Relaxed structures: Hf6NiSb2

Biaxial strain was applied to Hf6NiSb2 in the (0001) plane. Positive strain is tensile. Indices refer to the conventional cell of the ordered crystal (P-62m). The atoms and the rest of the lattice relaxed, so that the only stress is the imposed one.

Hf6NiSb2 (P-62m), -1% biaxial strain in the (0001) plane, relaxed in PBEsol (VASP):
{"group": "P-62m", "cell": {"a": 7.546, "c": 3.608}, "sites": [["Hf", "3f", 0, 0.3984, 0], ["Hf", "3g", 0, 0.7602, 0.5], ["Ni", "1a", 0, 0, 0], ["Sb", "2d", "1/3", "2/3", 0.5]]}

Hf6NiSb2 (P-62m), -0.5% biaxial strain in the (0001) plane, relaxed in PBEsol (VASP):
{"group": "P-62m", "cell": {"a": 7.584, "c": 3.59}, "sites": [["Hf", "3f", 0, 0.3982, 0], ["Hf", "3g", 0, 0.7599, 0.5], ["Ni", "1a", 0, 0, 0], ["Sb", "2d", "1/3", "2/3", 0.5]]}

Hf6NiSb2 (P-62m), +0.5% biaxial strain in the (0001) plane, relaxed in PBEsol (VASP):
{"group": "P-62m", "cell": {"a": 7.661, "c": 3.556}, "sites": [["Hf", "3f", 0, 0.3978, 0], ["Hf", "3g", 0, 0.7594, 0.5], ["Ni", "1a", 0, 0, 0], ["Sb", "2d", "1/3", "2/3", 0.5]]}

Hf6NiSb2 (P-62m), +1% biaxial strain in the (0001) plane, relaxed in PBEsol (VASP):
{"group": "P-62m", "cell": {"a": 7.699, "c": 3.541}, "sites": [["Hf", "3f", 0, 0.3976, 0], ["Hf", "3g", 0, 0.7592, 0.5], ["Ni", "1a", 0, 0, 0], ["Sb", "2d", "1/3", "2/3", 0.5]]}

Hf6NiSb2 (P-62m), +1% biaxial strain in the (0001) plane, other dimensions held, relaxed in PBEsol (VASP):
{"group": "P-62m", "cell": {"a": 7.699, "c": 3.573}, "sites": [["Hf", "3f", 0, 0.3975, 0], ["Hf", "3g", 0, 0.7599, 0.5], ["Ni", "1a", 0, 0, 0], ["Sb", "2d", "1/3", "2/3", 0.5]]}
